Relaxed structures: Hg4SSe3

In Hg4SSe3, one S atom in 4 was replaced by P, As or Sb. All runs used one cell of 32 atoms, in which the atoms and the lattice relaxed.

P substituting for S in Hg4SSe3 (P3m1), 1 in 4, relaxed in r2SCAN (VASP):
{"group": "P3m1", "cell": {"a": 8.623, "c": 14.256}, "sites": [["Hg", "1a", 0, 0, 0.2666], ["Hg", "1a", 0, 0, 0.7459], ["Hg", "1b", "1/3", "2/3", 0.0146], ["Hg", "1b", "1/3", "2/3", 0.4817], ["Hg", "3d", 0.0054, 0.5027, 0.7483], ["Hg", "3d", 0.3146, 0.1573, 0.4913], ["Hg", "3d", 0.3355, 0.1678, 0.0006], ["Hg", "3d", 0.5047, 0.0095, 0.2608], ["P", "1a", 0, 0, 0.4381], ["S", "3d", 0.5025, 0.0051, 0.4408], ["Se", "1a", 0, 0, 0.9352], ["Se", "1b", "1/3", "2/3", 0.199], ["Se", "1b", "1/3", "2/3", 0.6767], ["Se", "3d", 0.0054, 0.5027, 0.9366], ["Se", "3d", 0.3314, 0.1657, 0.1879], ["Se", "3d", 0.3366, 0.1683, 0.6835]]}

P substituting for S in Hg4SSe3 (P3m1), 1 in 4, relaxed in PBEsol (VASP):
{"group": "P3m1", "cell": {"a": 8.559, "c": 14.132}, "sites": [["Hg", "1a", 0, 0, 0.2658], ["Hg", "1a", 0, 0, 0.7462], ["Hg", "1b", "1/3", "2/3", 0.0122], ["Hg", "1b", "1/3", "2/3", 0.4839], ["Hg", "3d", 0.004, 0.502, 0.7482], ["Hg", "3d", 0.3169, 0.1584, 0.4908], ["Hg", "3d", 0.3352, 0.1676, 0.0013], ["Hg", "3d", 0.5037, 0.0075, 0.2607], ["P", "1a", 0, 0, 0.4384], ["S", "3d", 0.5023, 0.0045, 0.4409], ["Se", "1a", 0, 0, 0.9354], ["Se", "1b", "1/3", "2/3", 0.1977], ["Se", "1b", "1/3", "2/3", 0.6776], ["Se", "3d", 0.0044, 0.5022, 0.9365], ["Se", "3d", 0.3316, 0.1658, 0.1886], ["Se", "3d", 0.3361, 0.168, 0.6829]]}

As substituting for S in Hg4SSe3 (P3m1), 1 in 4, relaxed in r2SCAN (VASP):
{"group": "P3m1", "cell": {"a": 8.65, "c": 14.279}, "sites": [["As", "1a", 0, 0, 0.4389], ["Hg", "1a", 0, 0, 0.2613], ["Hg", "1a", 0, 0, 0.7449], ["Hg", "1b", "1/3", "2/3", 0.0153], ["Hg", "1b", "1/3", "2/3", 0.4823], ["Hg", "3d", 0.0072, 0.5036, 0.7496], ["Hg", "3d", 0.326, 0.163, 0.4945], ["Hg", "3d", 0.3353, 0.1676, 0.9992], ["Hg", "3d", 0.5049, 0.0098, 0.2592], ["S", "3d", 0.5018, 0.0036, 0.4395], ["Se", "1a", 0, 0, 0.9345], ["Se", "1b", "1/3", "2/3", 0.1996], ["Se", "1b", "1/3", "2/3", 0.6766], ["Se", "3d", 0.0062, 0.5031, 0.9372], ["Se", "3d", 0.3329, 0.1664, 0.1866], ["Se", "3d", 0.338, 0.169, 0.6853]]}

As substituting for S in Hg4SSe3 (P3m1), 1 in 4, relaxed in PBEsol (VASP):
{"group": "P3m1", "cell": {"a": 8.586, "c": 14.155}, "sites": [["As", "1a", 0, 0, 0.439], ["Hg", "1a", 0, 0, 0.2602], ["Hg", "1a", 0, 0, 0.7456], ["Hg", "1b", "1/3", "2/3", 0.0129], ["Hg", "1b", "1/3", "2/3", 0.4846], ["Hg", "3d", 0.0054, 0.5027, 0.7493], ["Hg", "3d", 0.3282, 0.1641, 0.4938], ["Hg", "3d", 0.3352, 0.1676, 0], ["Hg", "3d", 0.5039, 0.0078, 0.2593], ["S", "3d", 0.5015, 0.003, 0.4397], ["Se", "1a", 0, 0, 0.935], ["Se", "1b", "1/3", "2/3", 0.1983], ["Se", "1b", "1/3", "2/3", 0.6777], ["Se", "3d", 0.0052, 0.5026, 0.9371], ["Se", "3d", 0.3333, 0.1667, 0.1873], ["Se", "3d", 0.3373, 0.1686, 0.6848]]}

Sb substituting for S in Hg4SSe3 (P3m1), 1 in 4, relaxed in r2SCAN (VASP):
{"group": "P3m1", "cell": {"a": 8.688, "c": 14.335}, "sites": [["Hg", "1a", 0, 0, 0.2506], ["Hg", "1a", 0, 0, 0.7441], ["Hg", "1b", "1/3", "2/3", 0.0186], ["Hg", "1b", "1/3", "2/3", 0.4823], ["Hg", "3d", 0.0112, 0.5056, 0.7518], ["Hg", "3d", 0.336, 0.168, 0.9959], ["Hg", "3d", 0.3411, 0.1705, 0.5005], ["Hg", "3d", 0.5058, 0.0116, 0.2573], ["S", "3d", 0.5015, 0.003, 0.4383], ["Sb", "1a", 0, 0, 0.4377], ["Se", "1a", 0, 0, 0.9336], ["Se", "1b", "1/3", "2/3", 0.202], ["Se", "1b", "1/3", "2/3", 0.6756], ["Se", "3d", 0.0088, 0.5044, 0.9381], ["Se", "3d", 0.3359, 0.168, 0.1836], ["Se", "3d", 0.3404, 0.1702, 0.6886]]}

Sb substituting for S in Hg4SSe3 (P3m1), 1 in 4, relaxed in PBEsol (VASP):
{"group": "P3m1", "cell": {"a": 8.626, "c": 14.208}, "sites": [["Hg", "1a", 0, 0, 0.2497], ["Hg", "1a", 0, 0, 0.7445], ["Hg", "1b", "1/3", "2/3", 0.0157], ["Hg", "1b", "1/3", "2/3", 0.4849], ["Hg", "3d", 0.009, 0.5045, 0.7514], ["Hg", "3d", 0.3356, 0.1678, 0.9969], ["Hg", "3d", 0.3432, 0.1716, 0.4994], ["Hg", "3d", 0.5046, 0.0092, 0.2576], ["S", "3d", 0.5011, 0.0021, 0.4384], ["Sb", "1a", 0, 0, 0.4379], ["Se", "1a", 0, 0, 0.9339], ["Se", "1b", "1/3", "2/3", 0.2005], ["Se", "1b", "1/3", "2/3", 0.6771], ["Se", "3d", 0.0076, 0.5038, 0.938], ["Se", "3d", 0.3363, 0.1681, 0.1845], ["Se", "3d", 0.3399, 0.1699, 0.6879]]}
